Computed properties of Ta5Cu (Cmmm)

Ta5Cu was built from V5Rh (Cmmm) by replacing Rh by Cu, then replacing V by Ta.

Method
We optimised the atoms and lattice with plane-wave r2SCAN in our DFT code, keeping the symmetry. For comparison we relaxed it with the hybrid HSE06 (our DFT code), PBEsol (our DFT code) and the machine-learned potential PET-MAD-S 1.6.

Computing times, on virtual CPUs of a shared AMD EPYC server
Method | k-points | One run
r2SCAN (our DFT code) | 10×10×9 | 77 s on 1 CPU
r2SCAN (GPAW) | 10×10×9 | not given
PBEsol (our DFT code) | 10×10×9 | 46 s on 1 CPU
MGGAC (VASP) | 10×10×9 | not given
r2SCAN+D3(BJ)-ATM (our DFT code) | 10×10×9 | 50 s on 1 CPU
HSE06 (our DFT code) | 8×8×7 | 47 s on 6 CPUs
HISS (our DFT code) | 8×8×7 | 42 s on 6 CPUs
PET-MAD-S 1.6 | n/a | under 1 s on 1 CPU
PBEsol+DMFT (w2dynamics) | 8×8×8 | not given
One run is the wall time to compute the 6-atom cell from scratch, at fixed geometry with those k-points, plus any analysis of its bands, orbitals and charges, which differs between methods. DMFT's k-points and times are for primitive cells, which can have fewer atoms, and one run covers its bands and all the iterations of its loop.

HSE06 tends to make a metal's bands too wide and its moments too large, so a GGA is often nearer to measurement. The density of states is a broadened average over interpolated bands, and can be 20% or more from the value at the Fermi level itself.

Structure
The crystal is orthorhombic (Cmmm). Its primitive cell in fractional coordinates:
a, b, c = 5.583, 5.583, 4.479 Å; α, β, γ = 90°, 90°, 132.68°
Ta 0 0 0
Ta 0.6634 0.3366 0
Ta 0.3366 0.6634 0
Ta 0.8403 0.1597 0.5
Ta 0.1597 0.8403 0.5
Cu 0.5 0.5 0.5

Properties
Formation energy (eV/atom): r2SCAN gives 0.118, HSE06 gives 0.124, PBEsol gives 0.114, PET-MAD-S 1.6 gives 0.147
Volume per atom (Å³): r2SCAN gives 17.10, HSE06 gives 17.19, PBEsol gives 16.77, PET-MAD-S 1.6 gives 17.07
Bulk modulus (GPa): HSE06 gives 198, PBEsol gives 203, PET-MAD-S 1.6 gives 161
Density of states at E_F (states/eV per atom): r2SCAN gives 0.64, HSE06 gives 0.50, PBEsol gives 0.72
Shear modulus (GPa): HSE06 gives 66, PBEsol gives 56, PET-MAD-S 1.6 gives 37
Debye temperature from elasticity (K): HSE06 gives 267, PBEsol gives 245, PET-MAD-S 1.6 gives 201
Highest phonon at Γ (cm⁻¹): r2SCAN gives 185, HSE06 gives 189, PBEsol gives 185, PET-MAD-S 1.6 gives 171

It has no band gap in r2SCAN, and the states at the Fermi level are mainly Ta d. It has none in HSE06 or HISS either. Dynamical mean-field theory (PBEsol+DMFT in w2dynamics; U = 9.4 eV and J = 0.98 eV on Cu d) describes the paramagnet at 600 K. Such results depend on U and J. The paramagnet is a Fermi liquid. It has a mass enhancement of 1.0 and no large unscreened d moment.

Stability
At 0 K, r2SCAN finds no imaginary vibration at the zone centre. In r2SCAN it is unstable against its elements.